Relaxed structures: IrAl

In IrAl, one Ir atom in 16 was replaced by Sc or Zr. All runs used one cell of 32 atoms, in which the atoms and the lattice relaxed.

IrAl (Pm-3m), relaxed in r2SCAN+D3(BJ):
{"group": "Pm-3m", "cell": {"a": 2.98}, "sites": [["Al", "1b", 0.5, 0.5, 0.5], ["Ir", "1a", 0, 0, 0]]}

Sc substituting for Ir in IrAl (Pm-3m), 1 in 16, relaxed in r2SCAN:
{"group": "Fm-3m", "cell": {"a": 12.052}, "sites": [["Al", "32f", 0.1233, 0.1233, 0.3767], ["Al", "32f", 0.1298, 0.1298, 0.1298], ["Ir", "4b", 0, 0, 0.5], ["Ir", "8c", 0.25, 0.25, 0.25], ["Ir", "24d", 0, 0.25, 0.25], ["Ir", "24e", 0, 0, 0.2455], ["Sc", "4a", 0, 0, 0]]}

Sc substituting for Ir in IrAl (Pm-3m), 1 in 16, relaxed in PBEsol:
{"group": "Fm-3m", "cell": {"a": 12.033}, "sites": [["Al", "32f", 0.1234, 0.1234, 0.3766], ["Al", "32f", 0.1295, 0.1295, 0.1295], ["Ir", "4b", 0, 0, 0.5], ["Ir", "8c", 0.25, 0.25, 0.25], ["Ir", "24d", 0, 0.25, 0.25], ["Ir", "24e", 0, 0, 0.2456], ["Sc", "4a", 0, 0, 0]]}

Sc substituting for Ir in IrAl (Pm-3m), 1 in 16, relaxed in r2SCAN+D3(BJ):
{"group": "Fm-3m", "cell": {"a": 11.998}, "sites": [["Al", "32f", 0.1234, 0.1234, 0.3766], ["Al", "32f", 0.1297, 0.1297, 0.1297], ["Ir", "4b", 0, 0, 0.5], ["Ir", "8c", 0.25, 0.25, 0.25], ["Ir", "24d", 0, 0.25, 0.25], ["Ir", "24e", 0, 0, 0.2455], ["Sc", "4a", 0, 0, 0]]}

Sc substituting for Ir in IrAl (Pm-3m), 1 in 16, relaxed in HSE06:
{"group": "Fm-3m", "cell": {"a": 12.018}, "sites": [["Al", "32f", 0.1231, 0.1231, 0.3769], ["Al", "32f", 0.1297, 0.1297, 0.1297], ["Ir", "4b", 0, 0, 0.5], ["Ir", "8c", 0.25, 0.25, 0.25], ["Ir", "24d", 0, 0.25, 0.25], ["Ir", "24e", 0, 0, 0.246], ["Sc", "4a", 0, 0, 0]]}

Zr substituting for Ir in IrAl (Pm-3m), 1 in 16, relaxed in r2SCAN:
{"group": "Fm-3m", "cell": {"a": 12.074}, "sites": [["Al", "32f", 0.1232, 0.1232, 0.3768], ["Al", "32f", 0.13, 0.13, 0.13], ["Ir", "4b", 0, 0, 0.5], ["Ir", "8c", 0.25, 0.25, 0.25], ["Ir", "24d", 0, 0.25, 0.25], ["Ir", "24e", 0, 0, 0.2484], ["Zr", "4a", 0, 0, 0]]}

Zr substituting for Ir in IrAl (Pm-3m), 1 in 16, relaxed in PBEsol:
{"group": "Fm-3m", "cell": {"a": 12.052}, "sites": [["Al", "32f", 0.1233, 0.1233, 0.3767], ["Al", "32f", 0.1296, 0.1296, 0.1296], ["Ir", "4b", 0, 0, 0.5], ["Ir", "8c", 0.25, 0.25, 0.25], ["Ir", "24d", 0, 0.25, 0.25], ["Ir", "24e", 0, 0, 0.2486], ["Zr", "4a", 0, 0, 0]]}

Zr substituting for Ir in IrAl (Pm-3m), 1 in 16, relaxed in r2SCAN+D3(BJ):
{"group": "Fm-3m", "cell": {"a": 12.019}, "sites": [["Al", "32f", 0.1232, 0.1232, 0.3768], ["Al", "32f", 0.1298, 0.1298, 0.1298], ["Ir", "4b", 0, 0, 0.5], ["Ir", "8c", 0.25, 0.25, 0.25], ["Ir", "24d", 0, 0.25, 0.25], ["Ir", "24e", 0, 0, 0.2487], ["Zr", "4a", 0, 0, 0]]}

Zr substituting for Ir in IrAl (Pm-3m), 1 in 16, relaxed in HSE06:
{"group": "Fm-3m", "cell": {"a": 12.038}, "sites": [["Al", "32f", 0.1229, 0.1229, 0.3771], ["Al", "32f", 0.1297, 0.1297, 0.1297], ["Ir", "4b", 0, 0, 0.5], ["Ir", "8c", 0.25, 0.25, 0.25], ["Ir", "24d", 0, 0.25, 0.25], ["Ir", "24e", 0, 0, 0.2495], ["Zr", "4a", 0, 0, 0]]}
